Relaxed structures: Ga5Al3Sb8

In Ga5Al3Sb8, one Sb atom in 16 (next to 3 Al and 1 Ga) was replaced by Si, As or Se. All runs used one cell of 32 atoms, in which the atoms and the lattice relaxed.

Ga5Al3Sb8 (Cmm2), relaxed in r2SCAN:
{"group": "Cmm2", "cell": {"a": 8.707, "b": 8.707, "c": 12.273}, "sites": [["Al", "2b", 0, 0.5, 0.4993], ["Al", "4c", 0.25, 0.25, 0.7505], ["Ga", "2a", 0, 0, 0.001], ["Ga", "2a", 0, 0, 0.4987], ["Ga", "2b", 0, 0.5, 0.0011], ["Ga", "4c", 0.25, 0.25, 0.2495], ["Sb", "4d", 0.2494, 0, 0.374], ["Sb", "4d", 0.2497, 0.5, 0.8763], ["Sb", "4e", 0, 0.2491, 0.6245], ["Sb", "4e", 0, 0.2502, 0.1252]]}

Ga5Al3Sb8 (Cmm2), relaxed in PBEsol:
{"group": "Cmm2", "cell": {"a": 8.681, "b": 8.681, "c": 12.219}, "sites": [["Al", "2b", 0, 0.5, 0.4993], ["Al", "4c", 0.25, 0.25, 0.7505], ["Ga", "2a", 0, 0, 0.0011], ["Ga", "2a", 0, 0, 0.4985], ["Ga", "2b", 0, 0.5, 0.0012], ["Ga", "4c", 0.25, 0.25, 0.2494], ["Sb", "4d", 0.2493, 0, 0.3738], ["Sb", "4d", 0.2496, 0.5, 0.8765], ["Sb", "4e", 0, 0.2488, 0.6244], ["Sb", "4e", 0, 0.2502, 0.1253]]}

Ga5Al3Sb8 (Cmm2), relaxed in PBE0:
{"group": "Cmm2", "cell": {"a": 8.689, "b": 8.69, "c": 12.294}, "sites": [["Al", "2b", 0, 0.5, 0.4995], ["Al", "4c", 0.25, 0.25, 0.7504], ["Ga", "2a", 0, 0, 0.0008], ["Ga", "2a", 0, 0, 0.499], ["Ga", "2b", 0, 0.5, 0.0008], ["Ga", "4c", 0.25, 0.25, 0.2496], ["Sb", "4d", 0.2495, 0, 0.3742], ["Sb", "4d", 0.2498, 0.5, 0.876], ["Sb", "4e", 0, 0.2493, 0.6246], ["Sb", "4e", 0, 0.2502, 0.1252]]}

Si substituting for Sb (next to 3 Al and 1 Ga) in Ga5Al3Sb8 (Cmm2), 1 in 16, relaxed in r2SCAN:
32
Lattice="0 8.6259 0 -8.6374 0 -0.0011 4.3202 4.313 12.2844" pbc="T T T"
Ga -8.632 4.313 0.005
Ga -4.323 4.313 0.005
Sb -2.157 4.313 1.536
Sb -6.475 8.626 1.536
Sb -2.159 8.626 1.51
Sb -6.48 4.313 1.564
Ga -6.479 2.143 3.1
Ga -2.156 2.153 3.072
Ga -6.479 6.483 3.1
Ga -2.156 6.473 3.072
Sb -4.306 2.13 4.621
Sb -0.01 2.111 4.627
Sb -4.306 6.496 4.621
Sb -0.01 6.515 4.627
Ga -4.293 4.313 6.128
Al -0.016 4.313 6.132
Al -4.172 8.626 6.259
Ga -0.178 8.626 6.271
Sb 2.144 8.626 7.631
Sb -2.164 4.313 7.702
Sb 2.172 4.313 7.669
Si -2.156 8.626 7.67
Al -2.155 6.62 9.096
Al -2.155 10.632 9.096
Al 2.163 6.492 9.216
Al 2.163 10.76 9.216
Sb -4.283 6.483 10.731
Sb -0.029 6.478 10.732
Sb -4.283 10.769 10.731
Sb -0.029 10.774 10.732
Ga -4.302 4.313 12.26
Ga -0.01 4.313 12.262

Si substituting for Sb (next to 3 Al and 1 Ga) in Ga5Al3Sb8 (Cmm2), 1 in 16, relaxed in PBEsol:
32
Lattice="0 8.5989 0 -8.6066 0 -0.0013 4.3051 4.2995 12.2356" pbc="T T T"
Ga -8.602 4.299 0.005
Ga -4.308 4.299 0.004
Sb -2.15 4.299 1.531
Sb -6.451 8.599 1.53
Sb -2.151 8.599 1.505
Sb -6.457 4.299 1.558
Ga -6.456 2.137 3.087
Ga -2.148 2.146 3.06
Ga -6.456 6.462 3.087
Ga -2.148 6.453 3.06
Sb -4.292 2.122 4.603
Sb -0.01 2.101 4.609
Sb -4.292 6.477 4.603
Sb -0.01 6.498 4.609
Ga -4.276 4.299 6.102
Al -0.018 4.299 6.108
Al -4.157 8.599 6.235
Ga -0.176 8.599 6.243
Sb 2.166 4.299 7.638
Si -2.145 8.599 7.638
Sb 2.134 8.599 7.592
Sb -2.158 4.299 7.677
Al -2.147 6.6 9.058
Al -2.147 10.597 9.058
Al 2.155 6.474 9.179
Al 2.155 10.724 9.179
Sb -4.265 6.463 10.69
Sb -0.031 6.456 10.691
Sb -4.265 10.735 10.69
Sb -0.031 10.742 10.691
Ga -4.287 4.299 12.211
Ga -0.009 4.299 12.215

As substituting for Sb (next to 3 Al and 1 Ga) in Ga5Al3Sb8 (Cmm2), 1 in 16, relaxed in r2SCAN:
32
Lattice="0 8.6647 0 -8.6664 0 0.0002 4.3329 4.3324 12.2031" pbc="T T T"
Ga -8.653 4.332 0.032
Ga -4.347 4.332 0.028
Sb -2.166 4.332 1.528
Sb -6.498 8.665 1.529
Sb -2.17 8.665 1.467
Sb -6.501 4.332 1.588
Ga -2.171 2.152 3.026
Ga -2.171 6.513 3.026
Ga -6.499 2.137 3.092
Ga -6.499 6.528 3.092
Sb -4.308 2.143 4.595
Sb -0.029 2.139 4.589
Sb -4.308 6.521 4.595
Sb -0.029 6.526 4.589
Ga -4.321 4.332 6.082
Al -0.011 4.332 6.093
Al -4.221 8.665 6.189
Ga -0.095 8.665 6.164
Sb -2.176 4.332 7.634
Sb 2.176 4.332 7.621
As -2.158 8.665 7.623
Sb 2.161 8.665 7.616
Al -2.168 6.611 9.067
Al -2.168 10.719 9.067
Al 2.166 6.507 9.164
Al 2.166 10.822 9.164
Sb -4.306 6.528 10.666
Sb -0.029 6.522 10.664
Sb -4.306 10.802 10.666
Sb -0.029 10.807 10.664
Ga -4.304 4.332 12.169
Ga -0.032 4.332 12.168

As substituting for Sb (next to 3 Al and 1 Ga) in Ga5Al3Sb8 (Cmm2), 1 in 16, relaxed in PBEsol:
32
Lattice="0 8.6403 0 -8.6417 0 -0.0001 4.321 4.3202 12.1496" pbc="T T T"
Ga -8.627 4.32 0.035
Ga -4.336 4.32 0.03
Sb -2.16 4.32 1.522
Sb -6.48 8.64 1.523
Sb -2.163 8.64 1.457
Sb -6.482 4.32 1.585
Ga -2.165 2.144 3.01
Ga -2.165 6.496 3.01
Ga -6.481 2.13 3.079
Ga -6.481 6.51 3.079
Sb -4.295 2.137 4.573
Sb -0.029 2.131 4.567
Sb -4.295 6.503 4.573
Sb -0.029 6.509 4.567
Ga -4.308 4.32 6.053
Al -0.011 4.32 6.067
Ga -0.094 8.64 6.135
Al -4.209 8.64 6.163
Sb -2.172 4.32 7.602
Sb 2.173 4.32 7.586
As -2.147 8.64 7.586
Sb 2.153 8.64 7.58
Al -2.161 6.593 9.026
Al -2.161 10.688 9.026
Al 2.16 6.489 9.125
Al 2.16 10.792 9.125
Sb -4.292 6.511 10.621
Sb -0.03 6.504 10.619
Sb -4.292 10.77 10.621
Sb -0.03 10.777 10.619
Ga -4.29 4.32 12.113
Ga -0.032 4.32 12.115

As substituting for Sb (next to 3 Al and 1 Ga) in Ga5Al3Sb8 (Cmm2), 1 in 16, relaxed in PBE0:
32
Lattice="0 8.6483 0 -8.6496 0 0.0002 4.3245 4.3242 12.2251" pbc="T T T"
Ga -8.636 4.324 0.029
Ga -4.339 4.324 0.025
Sb -2.163 4.324 1.53
Sb -6.487 8.648 1.531
Sb -2.165 8.648 1.47
Sb -6.488 4.324 1.589
Ga -2.166 2.148 3.033
Ga -2.166 6.501 3.033
Ga -6.487 2.133 3.098
Ga -6.487 6.515 3.098
Sb -4.299 2.138 4.605
Sb -0.028 2.136 4.599
Sb -4.299 6.51 4.605
Sb -0.028 6.512 4.599
Ga -4.313 4.324 6.096
Al -0.011 4.324 6.106
Al -4.216 8.648 6.2
Ga -0.094 8.648 6.178
Sb -2.17 4.324 7.648
Sb 2.17 4.324 7.636
As -2.155 8.648 7.637
Sb 2.158 8.648 7.632
Al -2.164 6.595 9.084
Al -2.164 10.701 9.084
Al 2.162 6.495 9.179
Al 2.162 10.802 9.179
Sb -4.298 6.515 10.682
Sb -0.029 6.51 10.68
Sb -4.298 10.782 10.682
Sb -0.029 10.786 10.68
Ga -4.296 4.324 12.188
Ga -0.031 4.324 12.188

Se substituting for Sb (next to 3 Al and 1 Ga) in Ga5Al3Sb8 (Cmm2), 1 in 16, relaxed in r2SCAN:
32
Lattice="0 8.6933 0 -8.7291 0 0.0248 4.3297 4.3467 12.1978" pbc="T T T"
Ga -4.378 4.347 0.035
Ga 0.016 4.347 0.048
Sb -2.184 4.347 1.535
Sb -2.201 8.693 1.468
Sb -6.533 4.347 1.591
Sb -6.542 8.693 1.551
Ga -2.194 2.152 3.03
Ga -2.194 6.541 3.03
Ga -6.54 2.15 3.103
Ga -6.54 6.543 3.103
Sb -4.337 2.148 4.614
Sb -0.025 2.156 4.567
Sb -4.337 6.546 4.614
Sb -0.025 6.537 4.567
Ga -4.385 4.347 6.09
Al -0.019 4.347 6.08
Ga 0.014 8.693 6.119
Al -4.335 8.693 6.199
Sb -2.213 4.347 7.612
Sb 2.172 4.347 7.608
Se -2.25 8.693 7.67
Sb 2.191 8.693 7.654
Al -2.247 6.568 9.125
Al -2.247 10.818 9.125
Al 2.15 6.509 9.165
Al 2.15 10.878 9.165
Sb -4.387 6.542 10.704
Sb -0.064 6.549 10.653
Sb -4.387 10.844 10.704
Sb -0.064 10.838 10.653
Ga -4.372 4.347 12.216
Ga -0.084 4.347 12.164

Se substituting for Sb (next to 3 Al and 1 Ga) in Ga5Al3Sb8 (Cmm2), 1 in 16, relaxed in PBEsol:
32
Lattice="0 8.6864 0 -8.6887 0 0.006 4.3358 4.3432 12.1498" pbc="T T T"
Ga -4.366 4.343 0.038
Ga -8.668 4.343 0.056
Sb -2.183 8.686 1.446
Sb -2.175 4.343 1.525
Sb -6.515 8.686 1.532
Sb -6.512 4.343 1.593
Ga -2.178 2.147 3.001
Ga -2.178 6.539 3.001
Ga -6.507 2.139 3.081
Ga -6.507 6.547 3.081
Sb -4.309 2.147 4.581
Sb -0.029 2.158 4.551
Sb -4.309 6.539 4.581
Sb -0.029 6.528 4.551
Ga -4.351 4.343 6.05
Al -0.003 4.343 6.06
Ga 0.031 8.686 6.076
Al -4.292 8.686 6.154
Sb -2.193 4.343 7.574
Sb 2.179 4.343 7.584
Se -2.187 8.686 7.605
Sb 2.188 8.686 7.63
Al 2.158 6.504 9.135
Al -2.205 6.568 9.062
Al -2.205 10.805 9.062
Al 2.158 10.869 9.135
Sb -4.338 6.546 10.642
Sb -0.048 6.546 10.616
Sb -4.338 10.827 10.642
Sb -0.048 10.827 10.616
Ga -4.316 4.343 12.131
Ga -0.057 4.343 12.108
